Relaxed structures: Ir2Ni2SiGe3

Biaxial strain was applied to Ir2Ni2SiGe3 in the (001) plane. Positive strain is tensile. Indices refer to the conventional cell of the ordered crystal (Pm). The atoms and the rest of the lattice relaxed, so that the only stress is the imposed one.

Ir2Ni2SiGe3 (Pm), +1% biaxial strain in the (001) plane, relaxed in PBEsol (VASP):
{"group": "Pm", "cell": {"a": 5.474, "b": 3.498, "c": 5.891, "beta": 90.2}, "sites": [["Ge", "1a", 0.1838, 0, 0.5968], ["Ge", "1a", 0.6865, 0, 0.9031], ["Ge", "1b", 0.3139, 0.5, 0.0703], ["Ir", "1a", 0.0014, 0, 0.2002], ["Ir", "1a", 0.51, 0, 0.3141], ["Ni", "1b", 0.5013, 0.5, 0.6876], ["Ni", "1b", 0.9899, 0.5, 0.8033], ["Si", "1b", 0.8133, 0.5, 0.4245]]}

Ir2Ni2SiGe3 (Pm), +2% biaxial strain in the (001) plane, relaxed in PBEsol (VASP):
{"group": "Pm", "cell": {"a": 5.528, "b": 3.533, "c": 5.829, "beta": 90.14}, "sites": [["Ge", "1a", 0.1844, 0, 0.599], ["Ge", "1a", 0.6867, 0, 0.9007], ["Ge", "1b", 0.3134, 0.5, 0.0726], ["Ir", "1a", 0.0008, 0, 0.2003], ["Ir", "1a", 0.5101, 0, 0.3137], ["Ni", "1b", 0.5018, 0.5, 0.6863], ["Ni", "1b", 0.9899, 0.5, 0.8049], ["Si", "1b", 0.813, 0.5, 0.4224]]}

Ir2Ni2SiGe3 (Pm), +3% biaxial strain in the (001) plane, relaxed in PBEsol (VASP):
{"group": "Pm", "cell": {"a": 5.582, "b": 3.568, "c": 5.766, "beta": 90.09}, "sites": [["Ge", "1a", 0.1851, 0, 0.6014], ["Ge", "1a", 0.6869, 0, 0.898], ["Ge", "1b", 0.3128, 0.5, 0.0749], ["Ir", "1a", 0.0001, 0, 0.2006], ["Ir", "1a", 0.5101, 0, 0.3131], ["Ni", "1b", 0.5024, 0.5, 0.6851], ["Ni", "1b", 0.9899, 0.5, 0.8064], ["Si", "1b", 0.8128, 0.5, 0.4205]]}

Ir2Ni2SiGe3 (Pm), +3% biaxial strain in the (001) plane, other dimensions held, relaxed in PBEsol (VASP):
{"group": "Pm", "cell": {"a": 5.582, "b": 3.568, "c": 5.953, "beta": 90.26}, "sites": [["Ge", "1a", 0.1871, 0, 0.596], ["Ge", "1a", 0.6893, 0, 0.904], ["Ge", "1b", 0.3101, 0.5, 0.0742], ["Ir", "1a", 0.5073, 0, 0.3113], ["Ir", "1a", 0.9979, 0, 0.2042], ["Ni", "1b", 0.5061, 0.5, 0.6879], ["Ni", "1b", 0.993, 0.5, 0.8021], ["Si", "1b", 0.8093, 0.5, 0.4203]]}
